Relaxed structures: HfMoGe

In HfMoGe, a fraction x of the Mo atoms was replaced by Ta. Every composition used one cell of 12 atoms with 4 of these sites, and the atoms and the lattice relaxed.

HfMoGe (Pnma), relaxed in r2SCAN (VASP):
{"group": "Pnma", "cell": {"a": 6.979, "b": 3.525, "c": 8.312}, "sites": [["Ge", "4c", 0.2488, 0.75, 0.6383], ["Hf", "4c", 0.0493, 0.25, 0.8332], ["Mo", "4c", 0.1315, 0.25, 0.4379]]}

HfMoGe (Pnma), relaxed in PBEsol (GPAW):
{"group": "Pnma", "cell": {"a": 6.961, "b": 3.498, "c": 8.272}, "sites": [["Ge", "4c", 0.2482, 0.75, 0.6383], ["Hf", "4c", 0.0487, 0.25, 0.8334], ["Mo", "4c", 0.1307, 0.25, 0.4375]]}

HfMoGe (Pnma), relaxed in BEEF-vdW (VASP):
{"group": "Pnma", "cell": {"a": 7.027, "b": 3.539, "c": 8.361}, "sites": [["Ge", "4c", 0.2485, 0.75, 0.6384], ["Hf", "4c", 0.0491, 0.25, 0.8335], ["Mo", "4c", 0.1313, 0.25, 0.4375]]}

Hf4TaMo3Ge4 (Pm), relaxed in PBEsol (GPAW):
{"group": "Pm", "cell": {"a": 6.964, "b": 3.524, "c": 8.326, "beta": 90.25}, "sites": [["Ge", "1a", 0.2502, 0, 0.1402], ["Ge", "1a", 0.7533, 0, 0.3627], ["Ge", "1b", 0.2478, 0.5, 0.6389], ["Ge", "1b", 0.7487, 0.5, 0.8566], ["Hf", "1a", 0.0478, 0, 0.834], ["Hf", "1a", 0.5491, 0, 0.6639], ["Hf", "1b", 0.4513, 0.5, 0.3353], ["Hf", "1b", 0.9556, 0.5, 0.1691], ["Mo", "1a", 0.1309, 0, 0.439], ["Mo", "1b", 0.3662, 0.5, 0.9383], ["Mo", "1b", 0.8716, 0.5, 0.5613], ["Ta", "1a", 0.6274, 0, 0.0606]]}

Hf4TaMo3Ge4 (Pm), relaxed in BEEF-vdW (VASP):
{"group": "Pm", "cell": {"a": 7.03, "b": 3.562, "c": 8.415, "beta": 90.25}, "sites": [["Ge", "1a", 0.2504, 0, 0.1405], ["Ge", "1a", 0.7529, 0, 0.3621], ["Ge", "1b", 0.2481, 0.5, 0.6391], ["Ge", "1b", 0.7489, 0.5, 0.8568], ["Hf", "1a", 0.0476, 0, 0.8344], ["Hf", "1a", 0.5499, 0, 0.6637], ["Hf", "1b", 0.451, 0.5, 0.3355], ["Hf", "1b", 0.9558, 0.5, 0.1688], ["Mo", "1a", 0.1315, 0, 0.4391], ["Mo", "1b", 0.3657, 0.5, 0.9384], ["Mo", "1b", 0.8707, 0.5, 0.5612], ["Ta", "1a", 0.6277, 0, 0.0604]]}

Hf2TaMoGe2 (Pmc21), relaxed in PBEsol (GPAW):
{"group": "Pmc2_1", "cell": {"a": 3.542, "b": 8.395, "c": 6.97}, "sites": [["Ge", "2a", 0, 0.3941, 0.7513], ["Ge", "2b", 0.5, 0.1108, 0.2487], ["Hf", "2a", 0, 0.0831, 0.5455], ["Hf", "2b", 0.5, 0.4137, 0.4506], ["Mo", "2a", 0, 0.3105, 0.1321], ["Ta", "2b", 0.5, 0.1906, 0.8717]]}

Hf2TaMoGe2 (Pmc21), relaxed in BEEF-vdW (VASP):
{"group": "Pmc2_1", "cell": {"a": 3.58, "b": 8.479, "c": 7.035}, "sites": [["Ge", "2a", 0, 0.394, 0.7513], ["Ge", "2b", 0.5, 0.1099, 0.2486], ["Hf", "2a", 0, 0.0834, 0.545], ["Hf", "2b", 0.5, 0.4132, 0.4507], ["Mo", "2a", 0, 0.3102, 0.1329], ["Ta", "2b", 0.5, 0.1909, 0.8716]]}

Hf4Ta3MoGe4 (Pm), relaxed in PBEsol (GPAW):
{"group": "Pm", "cell": {"a": 6.976, "b": 3.577, "c": 8.438, "beta": 90.03}, "sites": [["Ge", "1a", 0.2508, 0, 0.1387], ["Ge", "1a", 0.7511, 0, 0.3564], ["Ge", "1b", 0.2495, 0.5, 0.6449], ["Ge", "1b", 0.7484, 0.5, 0.8579], ["Hf", "1a", 0.0497, 0, 0.8369], ["Hf", "1a", 0.5463, 0, 0.6664], ["Hf", "1b", 0.454, 0.5, 0.3342], ["Hf", "1b", 0.9542, 0.5, 0.1655], ["Mo", "1b", 0.3681, 0.5, 0.9411], ["Ta", "1a", 0.1334, 0, 0.4399], ["Ta", "1a", 0.6259, 0, 0.058], ["Ta", "1b", 0.8687, 0.5, 0.56]]}

Hf4Ta3MoGe4 (Pm), relaxed in BEEF-vdW (VASP):
{"group": "Pm", "cell": {"a": 7.042, "b": 3.614, "c": 8.519, "beta": 90.07}, "sites": [["Ge", "1a", 0.2512, 0, 0.1396], ["Ge", "1a", 0.7515, 0, 0.3558], ["Ge", "1b", 0.2488, 0.5, 0.6449], ["Ge", "1b", 0.7485, 0.5, 0.8576], ["Hf", "1a", 0.0492, 0, 0.8371], ["Hf", "1a", 0.5456, 0, 0.6661], ["Hf", "1b", 0.4551, 0.5, 0.3347], ["Hf", "1b", 0.9548, 0.5, 0.1656], ["Mo", "1b", 0.3675, 0.5, 0.9413], ["Ta", "1a", 0.1336, 0, 0.44], ["Ta", "1a", 0.6262, 0, 0.0576], ["Ta", "1b", 0.8679, 0.5, 0.5598]]}

HfTaGe (Pnma), relaxed in PBEsol (GPAW):
{"group": "Pnma", "cell": {"a": 6.978, "b": 3.609, "c": 8.49}, "sites": [["Ge", "4c", 0.2498, 0.75, 0.6425], ["Hf", "4c", 0.0471, 0.25, 0.8348], ["Ta", "4c", 0.1314, 0.25, 0.4409]]}

HfTaGe (Pnma), relaxed in BEEF-vdW (VASP):
{"group": "Pnma", "cell": {"a": 7.045, "b": 3.647, "c": 8.565}, "sites": [["Ge", "4c", 0.2492, 0.75, 0.6429], ["Hf", "4c", 0.046, 0.25, 0.835], ["Ta", "4c", 0.1319, 0.25, 0.4411]]}
